Computed properties of Cd3Pb5O8 (Cm)

This crystal was modelled from PbO (Pca21) by replacing 37.5% of the Pb by Sr in an ordered pattern, then replacing Sr by Cd.

VASP relaxed the cell in HSE06, with PBE PAW potentials (O, Cd, Pb_d), a 520 eV cutoff, Gaussian smearing of 0.02 eV, 25% exact exchange screened at 0.2 1/Å, and energies, forces and stresses corrected to twice the k-points along each axis by r2SCAN's change. A copy was also relaxed with r2SCAN (VASP).

Computing times, on virtual CPUs of a shared Intel Xeon server
Method | k-points | One run
HSE06 (VASP) | 2×2×2 | 4.1 min on 16 CPUs
r2SCAN (VASP) | 5×5×5 | 3.5 min on 8 CPUs
G0W0@r2SCAN (VASP) | 2×2×2 | 24 min on 16 CPUs
One run is the wall time to compute the 16-atom cell from scratch, at fixed geometry with those k-points, plus any analysis of its bands, orbitals and charges, which differs between methods. Semilocal runs correct the energies, forces and stresses of HSE06 (VASP) for a coarse k-mesh, and a single run's time leaves them out.

A machine-learned potential finds that this structure, once disturbed, distorts and gains at least 28 meV per atom. Spin-orbit coupling is left out of the properties listed below, though the crystal holds Pb. The HSE06 k-mesh is coarse, which can put its gap about 0.05 eV off.

Property | HSE06 | r2SCAN
Band gap (eV) | 2.44 | 1.76
Formation energy (eV/atom) | −0.971 | −1.156
Volume per atom (Å³) | 18.28 | 17.75
Harmonic-mean electron mass (m_e) | n/a | 1.199

In HSE06 the gap is indirect; the valence edge is mainly O p and Pb s.

At 0 K, the machine-learned potential MACE-MPA-0 finds it unstable, with imaginary vibration at the zone centre (down to 38i cm⁻¹).

data_Cd3Pb5O8
_symmetry_space_group_name_H-M 'Cm'
_symmetry_Int_Tables_number 8
_cell_length_a 10.215
_cell_length_b 9.742
_cell_length_c 7.393
_cell_angle_alpha 90
_cell_angle_beta 127.35
_cell_angle_gamma 90
loop_
_atom_site_label
_atom_site_fract_x
_atom_site_fract_y
_atom_site_fract_z
O1 0.135 0.2014 0.1621
O2 0.3858 0 0.6916
O3 0.7868 0 0.6628
O4 0.778 0 0.1656
O5 0.3881 0 0.1707
O6 0.2578 0.2584 0.8749
Cd1 0.2293 0 0.3138
Cd2 0.637 0 0.2892
Pb1 0.4236 0.2887 0.7818
Pb2 0.3816 0.2741 0.2417
Cd3 0.6426 0 0.7914
Pb3 0.2148 0 0.7939